Magnetic moments of KNiTiO4 (Pnma)

The starting structure is that of NaTi2O4 (Pnma), with the Ti on one of its sites replaced by Ni, and Na replaced by K.

Method
VASP relaxed the atoms and the lattice in PBE+U, with PBE PAW potentials (O, K_sv, Ti_pv, Ni_pv), a 520 eV cutoff, Gaussian smearing of 0.05 eV, U = 6.2 eV on Ni d and 3×8×2 k-points along the computed cell's own vectors. r2SCAN was run once at that geometry, with no U, from the same starting spins. The spins are collinear and spin–orbit coupling is left out, so no moment has an orbital part. An atom's moment is the part within a sphere round it, so the atoms' moments needn't add up to the cell's. In a test, such moments on V to Ni lay typically 0.2 to 0.4 μB from measured ordered moments. In a test, a search of spin orders like the one below ended with antiparallel spins for three in four known antiferromagnets, and with parallel ones for seven in eight ferromagnets.

Computing times, on virtual CPUs of a shared server
Method | k-points | Work | Runs | Total CPU time
PBE+U (VASP) | 3×8×2 | 1 cell of 28 atoms, relaxed | 12 | 13 h
r2SCAN (VASP) | 3×8×2 | 1 cell of 28 atoms, fixed geometry | 1 | 1.7 h
A total includes any relaxation, mostly from another method's geometry, and further runs for band edges, spin states, other properties or references, whose cells and meshes can differ.

The PBE+U formation energy is against the pure elements, each relaxed by the same method but with no U on Ni. It includes the fitted corrections of Wang et al. (2021) that the Materials Project uses: −0.687 eV for each O and −2.541 eV for each Ni. In a test on known compounds, such values lay typically 0.05 eV per atom from measured enthalpies, and over 0.18 in one case of ten. It doesn't show whether the crystal is stable against other compounds.

Results
Property | Method and value
Net spin moment of the 28-atom cell | PBE+U gives 0.00 μB, r2SCAN gives 0.00 μB
Formation energy | PBE+U gives −2.269 eV/atom
Volume | PBE+U gives 12.74 Å³ per atom

In PBE+U the state given has antiparallel spins that cancel, and a gap at the computed k-points. Its spins started with sizes of 3 μB on Ni. The crystal was first relaxed from a start with parallel spins, and two other patterns of signs were then tried at that geometry. The lower lay 16 meV per atom of Ni below the first state, so it was relaxed in its turn and is the one given. The first had parallel spins, with a net moment of 4.00 μB for this cell. An order that wasn't tried may lie lower. The relaxation kept the symmetry of the atoms and their starting spins. Any distortions of under 0.02 Å were then averaged out.

Structure
The crystal is orthorhombic (Pnma). Its 28-atom cell in POSCAR format:
KNiTiO4
1.0
9.4259 0 0
0 2.9366 0
0 0 12.8849
O K Ti Ni
16 4 4 4
Direct
0.4443 0.75 0.5781
0.5557 0.25 0.4219
0.9443 0.75 0.9219
0.0557 0.25 0.0781
0.0536 0.75 0.3267
0.9464 0.25 0.6733
0.5536 0.75 0.1733
0.4464 0.25 0.8267
0.1093 0.75 0.527
0.8907 0.25 0.473
0.6093 0.75 0.973
0.3907 0.25 0.027
0.2974 0.25 0.3894
0.7026 0.75 0.6106
0.7974 0.25 0.1106
0.2026 0.75 0.8894
0.2443 0.25 0.6777
0.7557 0.75 0.3223
0.7443 0.25 0.8223
0.2557 0.75 0.1777
0.0876 0.25 0.4165
0.9124 0.75 0.5835
0.5876 0.25 0.0835
0.4124 0.75 0.9165
0.4231 0.75 0.4197
0.5769 0.25 0.5803
0.9231 0.75 0.0803
0.0769 0.25 0.9197

Spin moments in μB, in the same order of atoms:
PBE+U: 0.28 −0.28 −0.28 0.28 −0.01 0.01 0.01 −0.01 0.01 −0.01 −0.01 0.01 −0.11 0.11 0.11 −0.11 0.00 0.00 0.00 0.00 0.00 0.00 0.00 0.00 1.27 −1.27 −1.27 1.27
r2SCAN: 0.23 −0.23 −0.23 0.23 0.00 0.00 0.00 0.00 0.00 0.00 0.00 0.00 −0.02 0.02 0.02 −0.02 0.00 0.00 0.00 0.00 0.00 0.00 0.00 0.00 0.88 −0.88 −0.88 0.88